Crystal record: TiC3O8 (C2/m)

TiC3O8 was built from SnSi3O8 (C2/m; itself made from SiO2 by substitution) by replacing Sn by Ge, then replacing Ge by Ti, then replacing Si by C.

PBE: plane-wave DFT (VASP), gave the structure
HSE06: hybrid DFT (VASP), at the PBE geometry
MACE-MPA-0: machine-learned potential, relaxed for itself

Computing times, on virtual CPUs of a shared server
Method | k-points | One run
PBE (VASP) | 5×5×6 | 2.7 min on 1 CPU
LAK (VASP) | 5×5×6 | 4.6 min on 2 CPUs
HSE06 (VASP) | 3×3×3 | 7.1 min on 6 CPUs
MACE-MPA-0 | n/a | under 1 s on 1 CPU
One run is the wall time to compute the 12-atom cell from scratch, at fixed geometry with those k-points, plus any analysis of its bands, orbitals and charges, which differs between methods.

The cell's proportions changed by 42% as it relaxed. A machine-learned potential finds that this structure, once disturbed, distorts and gains at least 1280 meV per atom. Relaxed with PBE (Quantum ESPRESSO) in place of PBE (VASP), this cell has proportions that differ by 4%, so its geometry is uncertain. The HSE06 k-mesh misses a band edge, which was reached by a step of 0.21 eV along the PBE bands. The formation energy's elemental references include diamond-cubic C.

The crystal is monoclinic (C2/m). Its primitive cell in POSCAR format:
TiC3O8
1.0
4.9995 -2.3623 0.1996
4.9995 2.3623 0.1996
0.1999 0 4.9709
O C Ti
8 3 1
Direct
0.1308 0.7133 0.3414
0.8155 0.8155 0.8588
0.2867 0.8692 0.6586
0.1845 0.1845 0.1412
0.7133 0.1308 0.3414
0.3332 0.3332 0.8369
0.8692 0.2867 0.6586
0.6668 0.6668 0.1631
0 0 0.5
0.5 0 0
0 0.5 0
0.5 0.5 0.5

Property | Method and value
Band gap (eV) | PBE gives 0.16, HSE06 gives 0.69
Formation energy (eV/atom) | PBE gives −0.217, MACE-MPA-0 gives −0.430
Volume per atom (Å³) | PBE gives 9.77, MACE-MPA-0 gives 9.81
Highest TO phonon at Γ (cm⁻¹) | PBE gives 1051, MACE-MPA-0 gives 1071

The PBE gap is so narrow that the bands may be crossed or inverted. In Quantum ESPRESSO, PBE gives a band gap of 0.26 eV and a volume per atom of 10.30 Å³.

At 0 K, PBE finds it unstable, with imaginary vibration at the zone centre (down to 860i cm⁻¹).